Relaxed structures: NbFeCoGa

In NbFeCoGa, a fraction x of the Nb atoms was replaced by Ta. Every composition used one cell of 16 atoms with 4 of these sites, and the atoms and the lattice relaxed.

NbFeCoGa (F-43m), spin-polarized, relaxed in PBEsol (VASP):
{"group": "F-43m", "cell": {"a": 5.86}, "sites": [["Co", "4c", 0.25, 0.25, 0.25], ["Fe", "4d", 0.25, 0.25, 0.75], ["Ga", "4b", 0, 0, 0.5], ["Nb", "4a", 0, 0, 0]]}

TaNbFe2Co2Ga2 (P-4m2), spin-polarized, relaxed in PBEsol (VASP):
{"group": "P-4m2", "cell": {"a": 4.144, "c": 5.861}, "sites": [["Co", "2g", 0, 0.5, 0.7509], ["Fe", "2g", 0, 0.5, 0.2503], ["Ga", "1b", 0.5, 0.5, 0], ["Ga", "1d", 0, 0, 0.5], ["Nb", "1c", 0.5, 0.5, 0.5], ["Ta", "1a", 0, 0, 0]]}

TaFeCoGa (F-43m), spin-polarized, relaxed in PBEsol (VASP):
{"group": "F-43m", "cell": {"a": 5.86}, "sites": [["Co", "4c", 0.25, 0.25, 0.25], ["Fe", "4d", 0.25, 0.25, 0.75], ["Ga", "4b", 0, 0, 0.5], ["Ta", "4a", 0, 0, 0]]}
